Relaxed structures: Mg2AgCuAs2

In Mg2AgCuAs2, one As atom in 8 was replaced by P, Ge or Pb. All runs used one cell of 24 atoms, in which the atoms and the lattice relaxed.

P substituting for As in Mg2AgCuAs2 (P-4m2), 1 in 8, relaxed in PBE (VASP):
24
Lattice="0 8.0714 0 -8.1028 0 0 4.0514 4.0357 6.6197" pbc="T T T"
Mg -4.051 6.054 1.042
Mg 0 2.018 1.15
Mg -4.051 2.018 1.156
Mg 0 6.054 1.183
As -6.077 4.034 1.516
As -2.026 4.034 1.516
As -6.077 8.073 1.516
As -2.026 8.073 1.516
Cu -4.051 4.046 3.292
Ag -6.074 6.054 3.301
Ag -2.029 6.054 3.301
Cu -4.051 8.061 3.292
Ag -2.023 10.089 3.326
Ag 2.023 10.089 3.326
Cu 0 3.99 3.43
Cu 0 8.117 3.43
P 0 10.089 5.01
As -4.051 6.054 5.088
As 0 6.054 5.092
As -4.051 10.089 5.108
Mg -2.029 4.022 5.462
Mg 2.029 4.022 5.462
Mg -2.029 8.086 5.462
Mg 2.029 8.086 5.462

Ge substituting for As in Mg2AgCuAs2 (P-4m2), 1 in 8, relaxed in PBE (VASP):
24
Lattice="0 8.1184 0 -8.1227 0 0 4.0613 4.0592 6.6315" pbc="T T T"
Mg -4.061 2.03 1.145
Mg -4.061 6.089 1.104
Mg 0 2.03 1.205
Mg 0 6.089 1.168
As -6.091 4.053 1.53
As -2.031 4.053 1.53
As -6.091 8.125 1.53
As -2.031 8.125 1.53
Cu -4.061 4.051 3.273
Ag -6.076 6.089 3.296
Ag -2.047 6.089 3.296
Cu -4.061 8.126 3.273
Ag -2.009 10.148 3.342
Ag 2.009 10.148 3.342
Cu 0 4.026 3.395
Cu 0 8.152 3.395
As -4.061 6.089 5.114
As 0 6.089 5.072
As -4.061 10.148 5.089
Ge 0 10.148 5.069
Mg -2.04 4.064 5.47
Mg 2.04 4.064 5.47
Mg -2.04 8.114 5.47
Mg 2.04 8.114 5.47

Pb substituting for As in Mg2AgCuAs2 (P-4m2), 1 in 8, relaxed in PBE (VASP):
24
Lattice="0 8.2152 0 -8.1856 0 0 4.0928 4.1076 6.6908" pbc="T T T"
Mg -4.093 2.054 1.137
Mg 0 6.161 1.152
Mg 0 2.054 1.253
Mg -4.093 6.161 1.371
As -6.143 4.109 1.55
As -2.043 4.109 1.55
As -6.143 8.214 1.55
As -2.043 8.214 1.55
Ag -6.135 2.054 3.327
Ag -2.05 2.054 3.327
Cu -4.093 4.05 3.258
Cu 0 4.106 3.298
Ag -2.022 6.161 3.335
Ag 2.022 6.161 3.335
Cu 0 8.217 3.298
Cu -4.093 8.273 3.258
As 0 6.161 5.125
As -4.093 10.269 5.112
As -4.093 6.161 5.16
Pb 0 10.269 5.288
Mg -2.132 4.183 5.514
Mg 2.132 4.183 5.514
Mg -2.132 8.14 5.514
Mg 2.132 8.14 5.514
